Crystal record: HfCoGe (Pnma)

The starting structure is Materials Project mp-1102310.

VASP relaxed the atoms and the lattice in PBE, with PBE PAW potentials (Co, Ge_d, Hf_pv), a 520 eV cutoff, Gaussian smearing of 0.1 eV and 4×7×4 k-points along the computed cell's own vectors. The spins are collinear and spin–orbit coupling is left out, so no moment has an orbital part. An atom's moment is the part within a sphere round it, so the atoms' moments needn't add up to the cell's.

Computing times, on virtual CPUs of a shared Intel Xeon server
Method | k-points | Work | Runs | Total CPU time
PBE (VASP) | 4×7×4 | 1 cell of 12 atoms, relaxed | 6 | 5.2 h
A total includes any relaxation, mostly from another method's geometry, and further runs for band edges, spin states, other properties or references, whose cells and meshes can differ.

The PBE formation energy is against the pure elements, each relaxed by the same method, and has no fitted corrections. In a test on known compounds, such values lay typically 0.05 eV per atom from measured enthalpies, and over 0.18 in one case of ten. It doesn't show whether the crystal is stable against other compounds.

Net spin moment of the 12-atom cell: PBE gives 0.00 μB
Formation energy: PBE gives −0.667 eV/atom
Volume: PBE gives 15.24 Å³ per atom

In PBE the state given has no atom with a moment of 0.1 μB or more, and no gap or one of under 0.1 eV. Its spins started with sizes of 2.5 μB on Co. The crystal was first relaxed from a start with parallel spins, and two other patterns of signs were then tried at that geometry. Both ended with much the same moments as the first. An order that wasn't tried may lie lower. The relaxation kept the symmetry of the atoms and their starting spins. Any distortions of under 0.02 Å were then averaged out.

The crystal is orthorhombic (Pnma). Its 12-atom cell in POSCAR format:
HfCoGe
1.0
6.4861 0 0
0 3.9167 0
0 0 7.1997
Co Ge Hf
4 4 4
Direct
0.6431 0.25 0.57
0.1431 0.25 0.93
0.3569 0.75 0.43
0.8569 0.75 0.07
0.2724 0.25 0.6057
0.7724 0.25 0.8943
0.7276 0.75 0.3943
0.2276 0.75 0.1057
0.5093 0.25 0.2
0.0093 0.25 0.3
0.4907 0.75 0.8
0.9907 0.75 0.7

Spin moments in μB, in the same order of atoms:
PBE: 0.00 0.00 0.00 0.00 0.00 0.00 0.00 0.00 0.00 0.00 0.00 0.00